Relaxed structures: PdRhSe3

In PdRhSe3, one Rh atom in 6 was replaced by Sc or Nb. All runs used one cell of 30 atoms, in which the atoms and the lattice relaxed.

Sc substituting for Rh in PdRhSe3 (R-3), 1 in 6, relaxed in r2SCAN:
30
Lattice="3.2101 -5.5601 0 -3.2101 -5.5601 0 0 0 -16.9593" pbc="T T T"
Rh 0 -7.413 -16.664
Se -0.934 -5.4 -15.561
Se 1.934 -3.669 -15.561
Se -0.999 -2.051 -15.561
Pd 0 0 -14.425
Pd 0 -3.707 -13.856
Se 0.94 -9.423 -12.717
Se -2.21 -7.223 -12.717
Se 1.27 -5.595 -12.717
Rh 0 -7.413 -11.609
Rh 0 0 -11.112
Se -0.941 -9.119 -10.006
Se 1.948 -7.376 -10.006
Se -1.007 -5.745 -10.006
Pd 0 -3.707 -8.848
Pd 0 -7.413 -8.325
Se 0.907 -5.372 -7.135
Se -1.896 -3.66 -7.135
Se 0.989 -2.088 -7.135
Sc 0 0 -5.791
Rh 0 -3.707 -5.43
Se -1.137 -5.541 -4.171
Se 2.157 -3.774 -4.171
Se -1.02 -1.805 -4.171
Pd 0 -7.413 -2.911
Pd 0 0 -2.575
Se 0.971 -9.127 -1.289
Se -1.97 -7.397 -1.289
Se 0.999 -5.716 -1.289
Rh 0 -3.707 -0.206

Sc substituting for Rh in PdRhSe3 (R-3), 1 in 6, relaxed in PBEsol:
30
Lattice="3.1947 -5.5333 0 -3.1947 -5.5333 0 0 0 -16.6271" pbc="T T T"
Rh 0 -7.378 -16.323
Se -0.923 -5.37 -15.252
Se 1.917 -3.648 -15.252
Se -0.994 -2.049 -15.252
Pd 0 0 -14.174
Pd 0 -3.689 -13.554
Se 0.93 -9.385 -12.475
Se -2.204 -7.18 -12.475
Se 1.273 -5.569 -12.475
Rh 0 -7.378 -11.405
Rh 0 0 -10.876
Se -0.93 -9.067 -9.81
Se 1.928 -7.339 -9.81
Se -0.998 -5.727 -9.81
Pd 0 -3.689 -8.71
Pd 0 -7.378 -8.133
Se 0.9 -5.334 -7.001
Se -1.875 -3.646 -7.001
Se 0.975 -2.087 -7.001
Sc 0 0 -5.676
Rh 0 -3.689 -5.3
Se -1.124 -5.525 -4.088
Se 2.152 -3.744 -4.088
Se -1.028 -1.798 -4.088
Pd 0 -7.378 -2.852
Pd 0 0 -2.53
Se 0.963 -9.092 -1.258
Se -1.966 -7.354 -1.258
Se 1.004 -5.687 -1.258
Rh 0 -3.689 -0.219

Nb substituting for Rh in PdRhSe3 (R-3), 1 in 6, relaxed in r2SCAN:
30
Lattice="3.2038 -5.5491 0 -3.2038 -5.5491 0 0 0 -16.965" pbc="T T T"
Rh 0 -7.399 -16.661
Se -0.939 -5.393 -15.564
Se 1.936 -3.666 -15.564
Se -0.997 -2.04 -15.564
Pd 0 0 -14.421
Pd 0 -3.699 -13.858
Se 0.943 -9.403 -12.712
Se -2.207 -7.213 -12.712
Se 1.264 -5.58 -12.712
Rh 0 -7.399 -11.597
Rh 0 0 -11.11
Se -0.939 -9.097 -9.994
Se 1.941 -7.363 -9.994
Se -1.002 -5.736 -9.994
Pd 0 -3.699 -8.841
Pd 0 -7.399 -8.298
Se 1.034 -5.362 -7.138
Se -1.956 -3.764 -7.138
Se 0.922 -1.973 -7.138
Nb 0 0 -5.627
Rh 0 -3.699 -5.529
Se -1.12 -5.506 -4.241
Se 2.125 -3.766 -4.241
Se -1.005 -1.826 -4.241
Pd 0 -7.399 -2.927
Pd 0 0 -2.569
Se 0.982 -9.1 -1.294
Se -1.965 -7.399 -1.294
Se 0.983 -5.697 -1.294
Rh 0 -3.699 -0.208

Nb substituting for Rh in PdRhSe3 (R-3), 1 in 6, relaxed in PBEsol:
30
Lattice="3.1883 -5.5223 0 -3.1883 -5.5223 0 0 0 -16.624" pbc="T T T"
Rh 0 -7.363 -16.312
Se -0.928 -5.361 -15.25
Se 1.918 -3.646 -15.25
Se -0.99 -2.038 -15.25
Pd 0 0 -14.16
Pd 0 -3.682 -13.551
Se 0.933 -9.365 -12.46
Se -2.2 -7.17 -12.46
Se 1.267 -5.554 -12.46
Rh 0 -7.363 -11.384
Rh 0 0 -10.864
Se -0.929 -9.047 -9.787
Se 1.923 -7.326 -9.787
Se -0.994 -5.717 -9.787
Pd 0 -3.682 -8.687
Pd 0 -7.363 -8.1
Se 1.026 -5.327 -7.003
Se -1.938 -3.747 -7.003
Se 0.912 -1.97 -7.003
Nb 0 0 -5.525
Rh 0 -3.682 -5.392
Se -1.108 -5.487 -4.148
Se 2.118 -3.738 -4.148
Se -1.01 -1.819 -4.148
Pd 0 -7.363 -2.88
Pd 0 0 -2.534
Se 0.971 -9.063 -1.267
Se -1.958 -7.354 -1.267
Se 0.987 -5.673 -1.267
Rh 0 -3.682 -0.225
